V4Fe5CoAl2 (I4/mmm)

This crystal was modelled from V2Fe3Al (P4/mmm) by replacing 16.7% of the Fe by Co in an ordered pattern.

How was it computed?
The DFT code relaxed the cell in PBEsol, with the DFT code's soft PAW datasets, plane waves to 420 eV, Gaussian smearing of 0.1 eV. A copy was also relaxed with the machine-learned potential MACE-MPA-0.

Computing times, on virtual CPUs of a shared AMD EPYC server
Method | k-points | One run
PBEsol | 8×8×8 | 1.7 min on 1 CPU
r2SCAN | 8×8×8 | 3.1 min on 1 CPU
MACE-MPA-0 | n/a | under 1 s on 1 CPU
PBEsol+DMFT (w2dynamics) | 10×10×10 | not given
One run is the wall time to compute the 12-atom cell from scratch, at fixed geometry with those k-points, plus any analysis of its bands, orbitals and charges, which differs between methods. DMFT's k-points and times are for primitive cells, which can have fewer atoms, and one run covers its bands and all the iterations of its loop.

The density of states is a broadened average over interpolated bands, and can be 20% or more from the value at the Fermi level itself. The spins were started parallel, and another order may lie lower.

Where are the atoms?
The crystal is tetragonal, I4/mmm (No. 139), with a = 4.009 Å, c = 16.998 Å. Its sites are Al 4d (0, 1/2, 1/4); V 8g (0, 1/2, 0.0849); Co 2a (0, 0, 0); Fe 2b (0, 0, 1/2), 4e (0, 0, 0.1621), 4e (0, 0, 0.3372).

What is known of its stability?
At 0 K, PBEsol finds no imaginary vibration at the zone centre.

What does the calculation predict?
Property | Method and value
Formation energy (eV/atom) | PBEsol gives −0.336, MACE-MPA-0 gives −0.253
Spin moment per atom (μB) | PBEsol gives 0.22
Volume per atom (Å³) | PBEsol gives 11.38, MACE-MPA-0 gives 11.91
Bulk modulus (GPa) | PBEsol gives 230, MACE-MPA-0 gives 162
Density of states within 0.4 eV of E_F (states/eV per atom) | PBEsol gives 0.88
Shear modulus (GPa) | PBEsol gives 115, MACE-MPA-0 gives 75
Debye temperature from elasticity (K) | PBEsol gives 588, MACE-MPA-0 gives 480

It has no band gap in PBEsol, and the states at the Fermi level are mainly V d and Fe d. The hybrid HSE06 in a DFT program has no result, as its electronic state failed the program's own checks. Dynamical mean-field theory (PBEsol+DMFT in w2dynamics; U = 7.3 eV and J = 0.88 eV on Co d; U = 6.6 eV and J = 0.82 eV on Fe d; U = 4.9 eV and J = 0.64 eV on V d) describes the paramagnet at 600 K. Such results depend on U and J. The paramagnet is a metal whose carriers scatter off the localised d electrons of Co, so no mass enhancement is given. It has unscreened d moments of up to 0.9 μB.